Relaxed structures: LaIrSb2

In LaIrSb2, every Ir atom was replaced by Cu, Ag or Au. Each began in the structure of LaIrSb2, and the atoms and the lattice relaxed within its symmetry.

LaIrSb2 (P4/nmm), relaxed in r2SCAN (our DFT code):
{"group": "P4/nmm", "origin": 2, "cell": {"a": 4.346, "c": 10.614}, "sites": [["Ir", "2a", 0.25, 0.75, 0], ["La", "2c", 0.25, 0.25, 0.7461], ["Sb", "2b", 0.25, 0.75, 0.5], ["Sb", "2c", 0.25, 0.25, 0.1442]]}

LaIrSb2 (P4/nmm), relaxed in PBEsol (our DFT code):
{"group": "P4/nmm", "origin": 2, "cell": {"a": 4.314, "c": 10.343}, "sites": [["Ir", "2a", 0.25, 0.75, 0], ["La", "2c", 0.25, 0.25, 0.7486], ["Sb", "2b", 0.25, 0.75, 0.5], ["Sb", "2c", 0.25, 0.25, 0.1502]]}

LaIrSb2 (P4/nmm), relaxed in BEEF-vdW (VASP):
{"group": "P4/nmm", "origin": 2, "cell": {"a": 4.408, "c": 10.441}, "sites": [["Ir", "2a", 0.25, 0.75, 0], ["La", "2c", 0.25, 0.25, 0.7501], ["Sb", "2b", 0.25, 0.75, 0.5], ["Sb", "2c", 0.25, 0.25, 0.1497]]}

LaIrSb2 (P4/nmm), relaxed in r2SCAN+SOC (our DFT code):
{"group": "P4/nmm", "origin": 2, "cell": {"a": 4.352, "c": 10.585}, "sites": [["Ir", "2a", 0.25, 0.75, 0], ["La", "2c", 0.25, 0.25, 0.7464], ["Sb", "2b", 0.25, 0.75, 0.5], ["Sb", "2c", 0.25, 0.25, 0.1446]]}

LaIrSb2 (P4/nmm), relaxed in HSE06 (our DFT code):
{"group": "P4/nmm", "origin": 2, "cell": {"a": 4.308, "c": 10.605}, "sites": [["Ir", "2a", 0.25, 0.75, 0], ["La", "2c", 0.25, 0.25, 0.7462], ["Sb", "2b", 0.25, 0.75, 0.5], ["Sb", "2c", 0.25, 0.25, 0.1447]]}

LaIrSb2 (P4/nmm), relaxed in BLYP (SIESTA) (doubtful: it relaxed to a cell whose proportions differ from the given one's by over 8%):
{"group": "P4/nmm", "origin": 2, "cell": {"a": 4.597, "c": 10.383}, "sites": [["Ir", "2a", 0.25, 0.75, 0], ["La", "2c", 0.25, 0.25, 0.7553], ["Sb", "2b", 0.25, 0.75, 0.5], ["Sb", "2c", 0.25, 0.25, 0.1452]]}

LaCuSb2 (P4/nmm), relaxed in r2SCAN (our DFT code):
{"group": "P4/nmm", "origin": 2, "cell": {"a": 4.36, "c": 10.586}, "sites": [["Cu", "2a", 0.25, 0.75, 0], ["La", "2c", 0.25, 0.25, 0.7497], ["Sb", "2b", 0.25, 0.75, 0.5], ["Sb", "2c", 0.25, 0.25, 0.144]]}

LaCuSb2 (P4/nmm), relaxed in BEEF-vdW (VASP):
{"group": "P4/nmm", "origin": 2, "cell": {"a": 4.44, "c": 10.364}, "sites": [["Cu", "2a", 0.25, 0.75, 0], ["La", "2c", 0.25, 0.25, 0.7533], ["Sb", "2b", 0.25, 0.75, 0.5], ["Sb", "2c", 0.25, 0.25, 0.1498]]}

LaCuSb2 (P4/nmm), relaxed in r2SCAN+SOC (our DFT code):
{"group": "P4/nmm", "origin": 2, "cell": {"a": 4.367, "c": 10.54}, "sites": [["Cu", "2a", 0.25, 0.75, 0], ["La", "2c", 0.25, 0.25, 0.7501], ["Sb", "2b", 0.25, 0.75, 0.5], ["Sb", "2c", 0.25, 0.25, 0.1441]]}

LaCuSb2 (P4/nmm), relaxed in HSE06 (our DFT code):
{"group": "P4/nmm", "origin": 2, "cell": {"a": 4.355, "c": 10.513}, "sites": [["Cu", "2a", 0.25, 0.75, 0], ["La", "2c", 0.25, 0.25, 0.7477], ["Sb", "2b", 0.25, 0.75, 0.5], ["Sb", "2c", 0.25, 0.25, 0.1477]]}

LaCuSb2 (P4/nmm), relaxed in BLYP (SIESTA):
{"group": "P4/nmm", "origin": 2, "cell": {"a": 4.5, "c": 10.798}, "sites": [["Cu", "2a", 0.25, 0.75, 0], ["La", "2c", 0.25, 0.25, 0.7512], ["Sb", "2b", 0.25, 0.75, 0.5], ["Sb", "2c", 0.25, 0.25, 0.1461]]}

LaAgSb2 (P4/nmm), relaxed in PBEsol (our DFT code):
{"group": "P4/nmm", "origin": 2, "cell": {"a": 4.373, "c": 10.689}, "sites": [["Ag", "2a", 0.25, 0.75, 0], ["La", "2c", 0.25, 0.25, 0.7413], ["Sb", "2b", 0.25, 0.75, 0.5], ["Sb", "2c", 0.25, 0.25, 0.1701]]}

LaAgSb2 (P4/nmm), relaxed in BEEF-vdW (VASP):
{"group": "P4/nmm", "origin": 2, "cell": {"a": 4.461, "c": 11.002}, "sites": [["Ag", "2a", 0.25, 0.75, 0], ["La", "2c", 0.25, 0.25, 0.7406], ["Sb", "2b", 0.25, 0.75, 0.5], ["Sb", "2c", 0.25, 0.25, 0.1737]]}

LaAgSb2 (P4/nmm), relaxed in r2SCAN+SOC (our DFT code):
{"group": "P4/nmm", "origin": 2, "cell": {"a": 4.402, "c": 11.091}, "sites": [["Ag", "2a", 0.25, 0.75, 0], ["La", "2c", 0.25, 0.25, 0.7385], ["Sb", "2b", 0.25, 0.75, 0.5], ["Sb", "2c", 0.25, 0.25, 0.1675]]}

LaAgSb2 (P4/nmm), relaxed in HSE06 (our DFT code):
{"group": "P4/nmm", "origin": 2, "cell": {"a": 4.392, "c": 11.019}, "sites": [["Ag", "2a", 0.25, 0.75, 0], ["La", "2c", 0.25, 0.25, 0.7369], ["Sb", "2b", 0.25, 0.75, 0.5], ["Sb", "2c", 0.25, 0.25, 0.1692]]}

LaAgSb2 (P4/nmm), relaxed in BLYP (SIESTA):
{"group": "P4/nmm", "origin": 2, "cell": {"a": 4.528, "c": 11.46}, "sites": [["Ag", "2a", 0.25, 0.75, 0], ["La", "2c", 0.25, 0.25, 0.7384], ["Sb", "2b", 0.25, 0.75, 0.5], ["Sb", "2c", 0.25, 0.25, 0.1702]]}

LaAuSb2 (P4/nmm), relaxed in PBEsol (our DFT code):
{"group": "P4/nmm", "origin": 2, "cell": {"a": 4.417, "c": 10.376}, "sites": [["Au", "2a", 0.25, 0.75, 0], ["La", "2c", 0.25, 0.25, 0.7479], ["Sb", "2b", 0.25, 0.75, 0.5], ["Sb", "2c", 0.25, 0.25, 0.172]]}

LaAuSb2 (P4/nmm), relaxed in BEEF-vdW (VASP):
{"group": "P4/nmm", "origin": 2, "cell": {"a": 4.513, "c": 10.603}, "sites": [["Au", "2a", 0.25, 0.75, 0], ["La", "2c", 0.25, 0.25, 0.7477], ["Sb", "2b", 0.25, 0.75, 0.5], ["Sb", "2c", 0.25, 0.25, 0.1756]]}

LaAuSb2 (P4/nmm), relaxed in r2SCAN+SOC (our DFT code):
{"group": "P4/nmm", "origin": 2, "cell": {"a": 4.449, "c": 10.679}, "sites": [["Au", "2a", 0.25, 0.75, 0], ["La", "2c", 0.25, 0.25, 0.7467], ["Sb", "2b", 0.25, 0.75, 0.5], ["Sb", "2c", 0.25, 0.25, 0.1664]]}

LaAuSb2 (P4/nmm), relaxed in BLYP (SIESTA):
{"group": "P4/nmm", "origin": 2, "cell": {"a": 4.601, "c": 10.943}, "sites": [["Au", "2a", 0.25, 0.75, 0], ["La", "2c", 0.25, 0.25, 0.749], ["Sb", "2b", 0.25, 0.75, 0.5], ["Sb", "2c", 0.25, 0.25, 0.1725]]}
